Orthorhombic TiMoPtAl from first principles

TiMoPtAl was built from TiMoAuAl (Pmmm) by replacing Au by Pt.

Method
Our DFT code relaxed the cell in r2SCAN, with our DFT code's soft PAW datasets, plane waves to 500 eV, Gaussian smearing of 0.1 eV. A copy was also relaxed with PBEsol (our DFT code).

Computing times, on virtual CPUs of a shared Intel Xeon server
Method | k-points | One run
r2SCAN (our DFT code) | 11×9×9 | 56 s on 1 CPU
PBEsol (our DFT code) | 11×9×9 | 42 s on 1 CPU
rSCAN (GPAW) | 11×9×9 | not given
HSE06 (our DFT code) | 9×7×7 | 63 s on 2 CPUs
One run is the wall time to compute the 4-atom cell from scratch, at fixed geometry with those k-points, plus any analysis of its bands, orbitals and charges, which differs between methods.

The plasma energy is the unscreened one, from the bands' slopes on the Fermi surface, which was sampled on a fine grid of its own, and not on the k-mesh. It is not the plasmon's energy, which is shifted by transitions between bands. Among metals that have been measured, Drude fits to optical data mostly come within 10% of such values for simple and noble metals. They are up to about 40% lower for transition metals and their compounds, and lower still for strongly correlated ones. The mean over directions is a root mean square. Spin-orbit coupling can matter with Pt: in tests on metals with 5d elements, it lowered the plasma energy by 5% typically and 17% at most. The resistivity is only the part that phonons cause in a perfect, ordered crystal, by the Boltzmann equation with harmonic phonons and no thermal expansion. In tests, half of 74 compounds measured 1.1 to 2 times r2SCAN's value, or 1.2 to 2.1 times PBEsol's, in part from their defects. A quarter measured more, carbides often several times as much, and a few about a third less than was computed. Spin-orbit coupling is left out, and can matter with Pt: in tests with Ta, W, Re, Ir and Pt, leaving it out put the resistivity 4 to 36% low. With a mean free path under about 3 nm a real metal's resistivity begins to saturate. That is left out, and may be why PBEsol puts titanium's and vanadium's about 25% high. Vanadium's is 60% high in r2SCAN, which makes its coupling too strong. The mean over directions is the inverse of the mean conductivity, and is near a polycrystal's value.

Structure
The crystal is orthorhombic, Pmmm (No. 47), with a = 3.242 Å, b = 4.153 Å, c = 4.445 Å. Its sites are Al 1g (0, 1/2, 1/2); Ti 1a (0, 0, 0); Mo 1f (1/2, 1/2, 0); Pt 1d (1/2, 0, 1/2).

Stability
At 0 K, r2SCAN finds no imaginary vibration in a supercell of 144 atoms.

Properties
Property | Method and value
Formation energy (eV/atom) | r2SCAN gives −0.690, PBEsol gives −0.647
Volume per atom (Å³) | r2SCAN gives 14.96, PBEsol gives 14.73
Resistivity from phonons at 300 K (mean over directions), in μΩ cm | r2SCAN gives 38.8, PBEsol gives 38.3
Drude plasma energy (mean over directions), in eV | r2SCAN gives 4.69, PBEsol gives 4.69

It has no band gap in r2SCAN. It has none in HSE06 either. The force field EAM disagrees on the volume per atom, giving 16.22 Å³.